Relaxed structures: Hf6Nb2CrIn3

In Hf6Nb2CrIn3, every Cr atom was replaced by V, Mo or W. Each began in the structure of Hf6Nb2CrIn3, and the atoms and the lattice relaxed within its symmetry.

Hf6Nb2CrIn3 (Cmmm), relaxed in PBEsol (our DFT code):
{"group": "Cmmm", "cell": {"a": 4.846, "b": 14.523, "c": 6.723}, "sites": [["Cr", "2b", 0, 0.5, 0], ["Hf", "4k", 0, 0, 0.2241], ["Hf", "8n", 0, 0.3385, 0.2264], ["In", "2c", 0, 0.5, 0.5], ["In", "4j", 0, 0.169, 0.5], ["Nb", "4i", 0, 0.1678, 0]]}

Hf6Nb2CrIn3 (Cmmm), relaxed in optPBE-vdW (VASP):
{"group": "Cmmm", "cell": {"a": 4.907, "b": 14.708, "c": 6.848}, "sites": [["Cr", "2b", 0, 0.5, 0], ["Hf", "4k", 0, 0, 0.2223], ["Hf", "8n", 0, 0.3387, 0.2248], ["In", "2c", 0, 0.5, 0.5], ["In", "4j", 0, 0.169, 0.5], ["Nb", "4i", 0, 0.168, 0]]}

Hf6Nb2CrIn3 (Cmmm), relaxed in HSE06 (our DFT code):
{"group": "Cmmm", "cell": {"a": 4.902, "b": 14.724, "c": 6.794}, "sites": [["Cr", "2b", 0, 0.5, 0], ["Hf", "4k", 0, 0, 0.222], ["Hf", "8n", 0, 0.3392, 0.2253], ["In", "2c", 0, 0.5, 0.5], ["In", "4j", 0, 0.1682, 0.5], ["Nb", "4i", 0, 0.1699, 0]]}

Hf6Nb2VIn3 (Cmmm), spin-polarized, relaxed in optPBE-vdW (VASP):
{"group": "Cmmm", "cell": {"a": 4.944, "b": 14.831, "c": 6.823}, "sites": [["Hf", "4k", 0, 0, 0.2279], ["Hf", "8n", 0, 0.335, 0.2276], ["In", "2c", 0, 0.5, 0.5], ["In", "4j", 0, 0.1675, 0.5], ["Nb", "4i", 0, 0.1654, 0], ["V", "2b", 0, 0.5, 0]]}

Hf6Nb2VIn3 (Cmmm), spin-polarized, relaxed in r2SCAN (our DFT code) (doubtful):
{"group": "Cmmm", "cell": {"a": 4.952, "b": 14.865, "c": 6.731}, "sites": [["Hf", "4k", 0, 0, 0.2319], ["Hf", "8n", 0, 0.3336, 0.2309], ["In", "2c", 0, 0.5, 0.5], ["In", "4j", 0, 0.1667, 0.5], ["Nb", "4i", 0, 0.1648, 0], ["V", "2b", 0, 0.5, 0]]}

Hf6Nb2VIn3 (Cmmm), spin-polarized, relaxed in HSE06 (our DFT code) (doubtful):
{"group": "Cmmm", "cell": {"a": 4.972, "b": 14.924, "c": 6.736}, "sites": [["Hf", "4k", 0, 0, 0.2305], ["Hf", "8n", 0, 0.3329, 0.2299], ["In", "2c", 0, 0.5, 0.5], ["In", "4j", 0, 0.1663, 0.5], ["Nb", "4i", 0, 0.1642, 0], ["V", "2b", 0, 0.5, 0]]}

Hf6Nb2MoIn3 (Cmmm), relaxed in optPBE-vdW (VASP):
{"group": "Cmmm", "cell": {"a": 4.96, "b": 14.863, "c": 6.798}, "sites": [["Hf", "4k", 0, 0, 0.2254], ["Hf", "8n", 0, 0.3365, 0.228], ["In", "2c", 0, 0.5, 0.5], ["In", "4j", 0, 0.1678, 0.5], ["Mo", "2b", 0, 0.5, 0], ["Nb", "4i", 0, 0.1688, 0]]}

Hf6Nb2MoIn3 (Cmmm), relaxed in r2SCAN (our DFT code):
{"group": "Cmmm", "cell": {"a": 4.937, "b": 14.826, "c": 6.744}, "sites": [["Hf", "4k", 0, 0, 0.227], ["Hf", "8n", 0, 0.3367, 0.2297], ["In", "2c", 0, 0.5, 0.5], ["In", "4j", 0, 0.1678, 0.5], ["Mo", "2b", 0, 0.5, 0], ["Nb", "4i", 0, 0.1692, 0]]}

Hf6Nb2MoIn3 (Cmmm), relaxed in HSE06 (our DFT code):
{"group": "Cmmm", "cell": {"a": 4.938, "b": 14.83, "c": 6.785}, "sites": [["Hf", "4k", 0, 0, 0.2253], ["Hf", "8n", 0, 0.337, 0.2283], ["In", "2c", 0, 0.5, 0.5], ["In", "4j", 0, 0.1679, 0.5], ["Mo", "2b", 0, 0.5, 0], ["Nb", "4i", 0, 0.1699, 0]]}

Hf6Nb2WIn3 (Cmmm), relaxed in optPBE-vdW (VASP):
{"group": "Cmmm", "cell": {"a": 4.955, "b": 14.871, "c": 6.806}, "sites": [["Hf", "4k", 0, 0, 0.2264], ["Hf", "8n", 0, 0.336, 0.2281], ["In", "2c", 0, 0.5, 0.5], ["In", "4j", 0, 0.1675, 0.5], ["Nb", "4i", 0, 0.1679, 0], ["W", "2b", 0, 0.5, 0]]}

Hf6Nb2WIn3 (Cmmm), relaxed in r2SCAN (our DFT code):
{"group": "Cmmm", "cell": {"a": 4.935, "b": 14.829, "c": 6.746}, "sites": [["Hf", "4k", 0, 0, 0.228], ["Hf", "8n", 0, 0.3361, 0.2298], ["In", "2c", 0, 0.5, 0.5], ["In", "4j", 0, 0.1675, 0.5], ["Nb", "4i", 0, 0.1682, 0], ["W", "2b", 0, 0.5, 0]]}

Hf6Nb2WIn3 (Cmmm), relaxed in HSE06 (our DFT code):
{"group": "Cmmm", "cell": {"a": 4.939, "b": 14.834, "c": 6.785}, "sites": [["Hf", "4k", 0, 0, 0.2265], ["Hf", "8n", 0, 0.3362, 0.2282], ["In", "2c", 0, 0.5, 0.5], ["In", "4j", 0, 0.1674, 0.5], ["Nb", "4i", 0, 0.1685, 0], ["W", "2b", 0, 0.5, 0]]}
